Relaxed structures: MgSiO3

One point defect at a time was put into MgSiO3: Mg-on-Si antisite; Mg vacancy. The perfect cell has 40 atoms. Its lattice was held, and the atoms relaxed.

A neutral Mg-on-Si antisite in MgSiO3 (R32), 40-atom cell, spin-polarized, relaxed in PBE (Quantum ESPRESSO):
{"group": "R3", "cell": {"a": 9.8, "c": 12.905}, "sites": [["Mg", "3a", 0, 0, 0.11], ["Mg", "3a", 0, 0, 0.6143], ["Mg", "3a", 0, 0, 0.8968], ["Mg", "9b", 0.1654, 0.3382, 0.4401], ["Mg", "9b", 0.1685, 0.8304, 0.2285], ["O", "9b", 0.006, 0.1723, 0.0024], ["O", "9b", 0.0092, 0.191, 0.6697], ["O", "9b", 0.0117, 0.6711, 0.6642], ["O", "9b", 0.0308, 0.8354, 0.8323], ["O", "9b", 0.0324, 0.3367, 0.8375], ["O", "9b", 0.1428, 0.1398, 0.4866], ["O", "9b", 0.1638, 0.695, 0.8335], ["O", "9b", 0.1677, 0.0132, 0.3313], ["Si", "3a", 0, 0, 0.4015], ["Si", "9b", 0.0021, 0.5027, 0.5984], ["Si", "9b", 0.165, 0.3385, 0.7347]]}
